Zr4ZnSiC2 (P-6m2)

This crystal was built from Zr4InSiC2 (P-6m2) by replacing In by Zn.

Method
We optimised the atoms and lattice with plane-wave PBEsol in our DFT code, keeping the symmetry. We then ran the hybrid HSE06 (our DFT code) on the result. For comparison we relaxed it with the machine-learned potential SevenNet-0 and r2SCAN (our DFT code).

Computing times, on virtual CPUs of a shared AMD EPYC server
Method | k-points | One run
PBEsol (our DFT code) | 12×12×3 | 30 s on 1 CPU
r2SCAN (our DFT code) | 12×12×3 | 56 s on 1 CPU
SCAN+rVV10 (VASP) | 12×12×3 | not given
HSE06 (our DFT code) | 10×10×3 | 63 s on 4 CPUs
SevenNet-0 | n/a | under 1 s on 1 CPU
One run is the wall time to compute the 8-atom cell from scratch, at fixed geometry with those k-points, plus any analysis of its bands, orbitals and charges, which differs between methods.

The formation energy's elemental references include diamond-cubic C. HSE06 tends to make a metal's bands too wide and its moments too large, so a GGA is often nearer to measurement. The density of states is a broadened average over interpolated bands, and can be 20% or more from the value at the Fermi level itself.

Structure
The crystal is hexagonal (P-6m2). Its primitive cell in POSCAR format:
Zr4ZnSiC2
1.0
3.287 0 0
-1.6435 2.8466 0
0 0 13.8371
C Si Zr Zn
2 1 4 1
Direct
0.6667 0.3333 0.2547
0.6667 0.3333 0.7453
0.3333 0.6667 0.5
0 0 0.3478
0 0 0.6522
0.3333 0.6667 0.164
0.3333 0.6667 0.836
0 0 0

Properties
Property | PBEsol | HSE06 | SevenNet-0 | r2SCAN
Formation energy (eV/atom) | −0.704 | n/a | −0.701 | −0.746
Volume per atom (Å³) | 16.18 | n/a | 16.85 | 16.64
Bulk modulus (GPa) | 136 | n/a | 129 | n/a
Density of states at E_F (states/eV per atom) | 0.58 | 0.38 | n/a | 0.51
Shear modulus (GPa) | 64 | n/a | 48 | n/a
Debye temperature from elasticity (K) | 423 | n/a | 371 | n/a
Highest phonon at Γ (cm⁻¹) | 566 | n/a | 488 | n/a

It has no band gap in PBEsol, and the states at the Fermi level are mainly Zr d. It has none in HSE06 either.

Stability
At 0 K, SevenNet-0 finds it unstable, with imaginary vibration in a supercell of 32 atoms (down to 95i cm⁻¹).